Computed properties of Pt5Cu3Al2 (C2/m)

The starting structure is that of PtCu (R-3m), with 2/5 of the Cu replaced by Al in one ordered arrangement.

The geometry is from PBEsol (420 eV cutoff) under symmetry constraints. Values from the machine-learned potential SevenNet-l3i5 follow a separate relaxation.

Computing times, on virtual CPUs of a shared Intel Xeon (Granite Rapids) server
Method | k-points | One run
PBEsol | 7×7×8 | 2.3 min on 2 CPUs
r2SCAN+SOC | 7×7×8 | 11 min on 4 CPUs
SevenNet-l3i5 | n/a | under 1 s on 1 CPU
One run is the wall time to compute the 10-atom cell from scratch, at fixed geometry with those k-points, plus any analysis of its bands, orbitals and charges, which differs between methods.

The density of states is a broadened average over interpolated bands, and can be 20% or more from the value at the Fermi level itself. The k-mesh alone can make changes of about 3% in the density of states, so its trend here is hardly resolved.

Method | Formation energy (eV/atom) | Bulk modulus (GPa) | Density of states within 0.4 eV of E_F (states/eV per atom)
PBEsol | −0.436 | n/a | 0.49
SevenNet-l3i5 | −0.476 | 186 | n/a

At 0 K, PBEsol finds no imaginary vibration at the zone centre.

The crystal is monoclinic, C2/m (No. 12), with a = 4.820 Å, b = 13.879 Å, c = 4.446 Å, β = 111.4°. Its sites are Al 4g (0, 0.3066, 0); Cu 4g (0, 0.0968, 0), 2b (0, 1/2, 0); Pt 4h (0, 0.2002, 1/2), 4h (0, 0.4014, 1/2), 2c (0, 0, 1/2).